Relaxed structures: MnPtSb

In MnPtSb, every Sb atom was replaced by As or Sn. Each began in the structure of MnPtSb, and the atoms and the lattice relaxed within its symmetry.

MnPtAs (F-43m), spin-polarized, relaxed in r2SCAN (VASP):
{"group": "F-43m", "cell": {"a": 5.993}, "sites": [["As", "4a", 0, 0, 0], ["Mn", "4b", 0, 0, 0.5], ["Pt", "4d", 0.25, 0.25, 0.75]]}

MnPtSn (F-43m), spin-polarized, relaxed in PBE (VASP):
{"group": "F-43m", "cell": {"a": 6.22}, "sites": [["Mn", "4b", 0, 0, 0.5], ["Pt", "4d", 0.25, 0.25, 0.75], ["Sn", "4a", 0, 0, 0]]}

MnPtAs (F-43m), held on the lattice of MnPtSb, spin-polarized, relaxed in PBE (VASP):
{"group": "F-43m", "cell": {"a": 6.229}, "sites": [["As", "4a", 0, 0, 0], ["Mn", "4b", 0, 0, 0.5], ["Pt", "4d", 0.25, 0.25, 0.75]]}

MnPtAs (F-43m), held on the lattice of MnPtSb, spin-polarized, relaxed in r2SCAN (VASP):
{"group": "F-43m", "cell": {"a": 6.213}, "sites": [["As", "4a", 0, 0, 0], ["Mn", "4b", 0, 0, 0.5], ["Pt", "4d", 0.25, 0.25, 0.75]]}
